Relaxed structures: IrPtNi2Al4

In IrPtNi2Al4, a fraction x of the Ir atoms was replaced by Cu. Every composition used one cell of 16 atoms with 2 of these sites, and the atoms and the lattice relaxed.

IrPtNi2Al4 (C2/m), relaxed in r2SCAN (doubtful: the k-mesh, or the interpolation on it, may be too coarse):
{"group": "C2/m", "cell": {"a": 7.248, "b": 4.176, "c": 7.279, "beta": 109.48}, "sites": [["Al", "4i", 0.1241, 0.5, 0.8717], ["Al", "4i", 0.1256, 0, 0.3766], ["Ir", "2d", 0, 0.5, 0.5], ["Ni", "4i", 0.247, 0, 0.7403], ["Pt", "2a", 0, 0, 0]]}

IrPtNi2Al4 (C2/m), relaxed in PBEsol (doubtful: the k-mesh, or the interpolation on it, may be too coarse):
{"group": "C2/m", "cell": {"a": 7.241, "b": 4.171, "c": 7.27, "beta": 109.5}, "sites": [["Al", "4i", 0.1241, 0.5, 0.8718], ["Al", "4i", 0.1256, 0, 0.3766], ["Ir", "2d", 0, 0.5, 0.5], ["Ni", "4i", 0.2471, 0, 0.7407], ["Pt", "2a", 0, 0, 0]]}

CuIrPt2Ni4Al8 (C2/m), relaxed in PBEsol (doubtful: the k-mesh, or the interpolation on it, may be too coarse):
{"group": "C2/m", "cell": {"a": 13.852, "b": 4.172, "c": 7.209, "beta": 100.09}, "sites": [["Al", "4i", 0.0603, 0.5, 0.685], ["Al", "4i", 0.0612, 0, 0.1879], ["Al", "4i", 0.1839, 0, 0.561], ["Al", "4i", 0.1861, 0.5, 0.0622], ["Cu", "2c", 0, 0, 0.5], ["Ir", "2b", 0, 0.5, 0], ["Ni", "4i", 0.1218, 0.5, 0.373], ["Ni", "4i", 0.123, 0, 0.8747], ["Pt", "4i", 0.2491, 0.5, 0.7478]]}

CuIrPt2Ni4Al8 (C2/m), relaxed in HSE06 (doubtful: the k-mesh, or the interpolation on it, may be too coarse):
{"group": "C2/m", "cell": {"a": 13.87, "b": 4.168, "c": 7.243, "beta": 99.67}, "sites": [["Al", "4i", 0.0608, 0, 0.187], ["Al", "4i", 0.0616, 0.5, 0.6857], ["Al", "4i", 0.1852, 0.5, 0.0601], ["Al", "4i", 0.1856, 0, 0.5634], ["Cu", "2b", 0, 0.5, 0], ["Ir", "2c", 0, 0, 0.5], ["Ni", "4i", 0.1191, 0, 0.8721], ["Ni", "4i", 0.1232, 0.5, 0.375], ["Pt", "4i", 0.2485, 0, 0.2488]]}

CuPtNi2Al4 (C2/m), relaxed in r2SCAN (doubtful: the k-mesh, or the interpolation on it, may be too coarse):
{"group": "C2/m", "cell": {"a": 7.207, "b": 4.153, "c": 7.217, "beta": 109.52}, "sites": [["Al", "4i", 0.1232, 0.5, 0.8692], ["Al", "4i", 0.1266, 0, 0.3799], ["Cu", "2d", 0, 0.5, 0.5], ["Ni", "4i", 0.2484, 0, 0.7449], ["Pt", "2a", 0, 0, 0]]}

CuPtNi2Al4 (C2/m), relaxed in PBEsol (doubtful: the k-mesh, or the interpolation on it, may be too coarse):
{"group": "C2/m", "cell": {"a": 7.202, "b": 4.149, "c": 7.209, "beta": 109.55}, "sites": [["Al", "4i", 0.1232, 0.5, 0.8692], ["Al", "4i", 0.1266, 0, 0.38], ["Cu", "2d", 0, 0.5, 0.5], ["Ni", "4i", 0.2486, 0, 0.7455], ["Pt", "2a", 0, 0, 0]]}

CuPtNi2Al4 (C2/m), relaxed in HSE06 (doubtful: the k-mesh, or the interpolation on it, may be too coarse):
{"group": "C2/m", "cell": {"a": 7.217, "b": 4.164, "c": 7.232, "beta": 109.49}, "sites": [["Al", "4i", 0.1238, 0.5, 0.8713], ["Al", "4i", 0.1261, 0, 0.3784], ["Cu", "2d", 0, 0.5, 0.5], ["Ni", "4i", 0.2479, 0, 0.7433], ["Pt", "2a", 0, 0, 0]]}
